Relaxed structures: HfSnO4

In HfSnO4, every O atom was replaced by S or Se. Each began in the structure of HfSnO4, and the atoms and the lattice relaxed within its symmetry.

HfSnS4 (Cmmm), unstable to distortion according to a learned potential, relaxed in TM (VASP):
{"group": "Cmmm", "cell": {"a": 8.471, "b": 8.591, "c": 3.719}, "sites": [["Hf", "2c", 0, 0.5, 0.5], ["S", "4h", 0.1979, 0, 0.5], ["S", "4i", 0, 0.3063, 0], ["Sn", "2a", 0, 0, 0]]}

HfSnSe4 (Cmmm), unstable to distortion according to a learned potential, relaxed in r2SCAN (VASP):
{"group": "Cmmm", "cell": {"a": 8.93, "b": 9.098, "c": 3.94}, "sites": [["Hf", "2c", 0, 0.5, 0.5], ["Se", "4h", 0.1991, 0, 0.5], ["Se", "4i", 0, 0.3087, 0], ["Sn", "2a", 0, 0, 0]]}

HfSnSe4 (Cmmm), unstable to distortion according to a learned potential, relaxed in TM (VASP):
{"group": "Cmmm", "cell": {"a": 8.899, "b": 9.05, "c": 3.909}, "sites": [["Hf", "2c", 0, 0.5, 0.5], ["Se", "4h", 0.1997, 0, 0.5], ["Se", "4i", 0, 0.3071, 0], ["Sn", "2a", 0, 0, 0]]}
